Relaxed structures: Ni2InSb

Films of Ni2InSb with (100) faces were cut to different thicknesses. Each has the bulk's composition, and bare surfaces. Indices refer to the conventional cell of the ordered crystal (Pmn21). The in-plane lattice was held at the bulk's, and all atoms relaxed.

The (100) surface of Ni2InSb (Pmn21), 3.8 Å film, relaxed in PBE (VASP):
8
Lattice="6.1485 0 0 0 5.8138 0 0 0 14.9072" pbc="T T F"
Sb 0.199 0 5.814
In 3.355 2.907 6.633
Ni 1.182 1.727 7.329
Ni 1.182 4.087 7.329
Ni 4.966 1.18 7.578
Ni 4.966 4.634 7.578
In 2.794 0 8.274
Sb 5.949 2.907 9.093

The (100) surface of Ni2InSb (Pmn21), 7.6 Å film, relaxed in PBE (VASP):
16
Lattice="6.1485 0 0 0 5.8138 0 0 0 18.7216" pbc="T T F"
Sb 0.496 5.276 6.255
In 3.437 3.401 6.61
Ni 4.678 0.992 6.703
Ni 1.33 1.824 6.727
Ni 1.454 4.029 8.306
Ni 4.923 4.809 8.293
Sb 5.762 2.34 8.444
In 2.785 0.585 8.487
In 3.363 3.492 10.235
Sb 0.387 5.247 10.278
Ni 4.695 1.122 10.416
Ni 1.225 1.902 10.428
Ni 1.47 3.899 12.018
Ni 4.818 4.731 11.995
In 2.712 0.494 12.111
Sb 5.652 2.369 12.467
